Relaxed structures: GaAlN2

Films of GaAlN2 with (110) faces were cut to different thicknesses. Each has the bulk's composition, and bare surfaces. Indices refer to the conventional cell of the ordered crystal (P4/mmm). On the cubic axes of the simpler crystal in which Al and Ga aren't told apart, (110) is of the type {100}. The in-plane lattice was held at the bulk's, and all atoms relaxed.

The (110) surface of GaAlN2 (P4/mmm), 4.1 Å film, relaxed in PBEsol:
8
Lattice="4.1419 0 0 0 4.1381 0 0 0 15.069" pbc="T T F"
N 2.071 2.069 6.435
N 0 0 6.495
Ga 2.071 0 6.518
Al 0 2.069 6.581
Al 0 0 8.488
N 2.071 0 8.634
N 0 2.069 8.574
Ga 2.071 2.069 8.551

The (110) surface of GaAlN2 (P4/mmm), 8.3 Å film, relaxed in PBEsol:
16
Lattice="4.1419 0 0 0 4.1381 0 0 0 19.2071" pbc="T T F"
N 2.071 2.069 6.427
N 0 0 6.533
Ga 2.071 0 6.48
Al 0 2.069 6.602
Ga 2.071 2.069 8.548
Al 0 0 8.574
N 2.071 0 8.567
N 0 2.069 8.589
N 0 0 10.618
Al 0 2.069 10.633
N 2.071 2.069 10.64
Ga 2.071 0 10.659
Al 0 0 12.605
N 0 2.069 12.674
Ga 2.071 2.069 12.727
N 2.071 0 12.78

The (110) surface of GaAlN2 (P4/mmm), 12.4 Å film, relaxed in PBEsol:
24
Lattice="4.1419 0 0 0 4.1381 0 0 0 23.3451" pbc="T T F"
N 2.071 2.069 6.427
N 0 0 6.537
Ga 2.071 0 6.477
Al 0 2.069 6.606
Ga 2.071 2.069 8.546
Al 0 0 8.581
N 2.071 0 8.562
N 0 2.069 8.594
N 0 0 10.642
Ga 2.071 0 10.637
Al 0 2.069 10.644
N 2.071 2.069 10.633
Al 0 0 12.701
N 2.071 0 12.712
N 0 2.069 12.703
Ga 2.071 2.069 12.708
N 0 0 14.751
Ga 2.071 0 14.799
Al 0 2.069 14.764
N 2.071 2.069 14.783
Al 0 0 16.739
N 0 2.069 16.808
N 2.071 0 16.919
Ga 2.071 2.069 16.868

The (110) surface of GaAlN2 (P4/mmm), 16.6 Å film, relaxed in PBEsol:
32
Lattice="4.1419 0 0 0 4.1381 0 0 0 27.4832" pbc="T T F"
N 2.071 2.069 6.427
N 0 0 6.537
Ga 2.071 0 6.477
Al 0 2.069 6.606
Ga 2.071 2.069 8.545
Al 0 0 8.581
N 2.071 0 8.561
N 0 2.069 8.595
N 0 0 10.643
Ga 2.071 0 10.635
Al 0 2.069 10.645
N 2.071 2.069 10.633
Al 0 0 12.708
N 2.071 0 12.707
N 0 2.069 12.708
Ga 2.071 2.069 12.705
N 0 0 14.775
Ga 2.071 0 14.778
Al 0 2.069 14.775
N 2.071 2.069 14.776
Al 0 0 16.838
N 0 2.069 16.84
Ga 2.071 2.069 16.848
N 2.071 0 16.85
N 0 0 18.888
Ga 2.071 0 18.938
Al 0 2.069 18.902
N 2.071 2.069 18.922
Al 0 0 20.877
N 0 2.069 20.946
Ga 2.071 2.069 21.006
N 2.071 0 21.056
